Ca2Ag3Ga (R-3m)

Ca2Ag3Ga was modelled from Ca2Pd3Ga (R-3m) by replacing Pd by Ag.

Method
The geometry is from r2SCAN (500 eV cutoff) under symmetry constraints. Values from the hybrid HSE06, PBEsol and the machine-learned potential SevenNet-l3i5 follow a separate relaxation.

Computing times, on virtual CPUs of a shared AMD EPYC server
Method | k-points | One run
r2SCAN | 9×9×9 | 73 s on 1 CPU
PBEsol | 9×9×9 | 40 s on 1 CPU
r2SCAN+rVV10 | 9×9×9 | 32 s on 1 CPU
HSE06 | 7×7×7 | 38 s on 6 CPUs
SevenNet-l3i5 | n/a | under 1 s on 1 CPU
One run is the wall time to compute the 6-atom cell from scratch, at fixed geometry with those k-points, plus any analysis of its bands, orbitals and charges, which differs between methods.

HSE06 tends to make a metal's bands too wide and its moments too large, so a GGA is often nearer to measurement. The density of states is a broadened average over interpolated bands, and can be 20% or more from the value at the Fermi level itself.

Structure
The crystal is trigonal (R-3m). Its primitive cell in POSCAR format:
Ca2Ag3Ga
1.0
2.8558 1.6488 4.5461
-2.8558 1.6488 4.5461
0 -3.2976 4.5461
Ca Ga Ag
2 1 3
Direct
0.3735 0.3735 0.3735
0.6265 0.6265 0.6265
0 0 0
0 0 0.5
0.5 0 0
0 0.5 0

Stability
At 0 K, PBEsol finds no imaginary vibration at the zone centre.

Properties
Property | Method and value
Formation energy (eV/atom) | r2SCAN gives −0.318, HSE06 gives −0.295, PBEsol gives −0.342, SevenNet-l3i5 gives −0.338
Volume per atom (Å³) | r2SCAN gives 21.41, HSE06 gives 22.17, PBEsol gives 20.75, SevenNet-l3i5 gives 21.80
Bulk modulus (GPa) | r2SCAN gives 61, HSE06 gives 53, PBEsol gives 65, SevenNet-l3i5 gives 57
Density of states at E_F (states/eV per atom) | r2SCAN gives 0.53, HSE06 gives 0.47, PBEsol gives 0.55
Shear modulus (GPa) | r2SCAN gives 24, PBEsol gives 28, SevenNet-l3i5 gives 20
Debye temperature from elasticity (K) | r2SCAN gives 239, PBEsol gives 253, SevenNet-l3i5 gives 219
Highest phonon at Γ (cm⁻¹) | HSE06 gives 191, PBEsol gives 198, SevenNet-l3i5 gives 183

It has no band gap in r2SCAN. It has none in HSE06 either.